Crystal record: Cr2FeGa (F-43m)

This crystal was derived from Mn2FeGa (F-43m) by replacing Mn by Cr.

How was it computed?
Structure relaxed by PBEsol in the program VASP. Relaxed separately: the machine-learned potential PET-OMat-S.

Computing times, on virtual CPUs of a shared Intel Xeon server
Method | k-points | One run
PBEsol (VASP) | 11×11×11 | not given
mBEEF (VASP) | 11×11×11 | not given
RPA@PBEsol (VASP) | n/a | not given
PET-OMat-S | n/a | under 1 s on 1 CPU
PBEsol+DMFT (w2dynamics) | 18×18×18 | 14 min on 8 CPUs
One run is the wall time to compute the 4-atom cell from scratch, at fixed geometry with those k-points, plus any analysis of its bands, orbitals and charges, which differs between methods. The RPA's time for a cell covers about twenty starts of its program, on the primitive cell and several k-meshes, which count as one run. DMFT's k-points and times are for primitive cells, which can have fewer atoms, and one run covers its bands and all the iterations of its loop.

Bulk Cr2FeGa was computed with parallel spins. At its relaxed geometry under PBEsol, one antiparallel start ends about 20 meV per magnetic atom higher, and no other order was tried.

Where are the atoms?
The crystal is cubic (F-43m). Its primitive cell in extended XYZ format, in Å:
4
Lattice="0 2.8457 2.8457 2.8457 0 2.8457 2.8457 2.8457 0" pbc="T T T"
Cr 0 0 0
Cr 4.269 4.269 4.269
Fe 2.846 2.846 2.846
Ga 1.423 1.423 1.423

What does the calculation predict?
Property | Method and value
Formation energy (eV/atom) | PET-OMat-S gives 0.056
Volume per atom (Å³) | PET-OMat-S gives 12.07
Bulk modulus (GPa) | PET-OMat-S gives 138

The hybrid HSE06 in the program VASP has no result, as it failed a test of convergence. Dynamical mean-field theory (PBEsol+DMFT in w2dynamics; U = 4.5 eV and J = 0.7 eV on Cr d; U = 6.6 eV and J = 0.82 eV on Fe d) describes the paramagnet at 600 K. Such results depend on U and J. The paramagnet is a Fermi liquid. It has a mass enhancement of 1.6 and no large unscreened d moment.

What is known of its stability?
At 0 K, PBEsol finds no imaginary vibration at the zone centre. The RPA's numerical error is about 5 meV per atom in a crystal with a clear gap and 15 in one without (40 in a magnetic metal), or at times three times that, so it doesn't resolve smaller differences. Its formation energies count from magnetic elements whose own energies can be 0.1 to 0.2 eV per atom off. In RPA@PBEsol (VASP), at the PBEsol geometry and so with some strain energy, this crystal's formation energy from the elements is −0.002 eV/atom.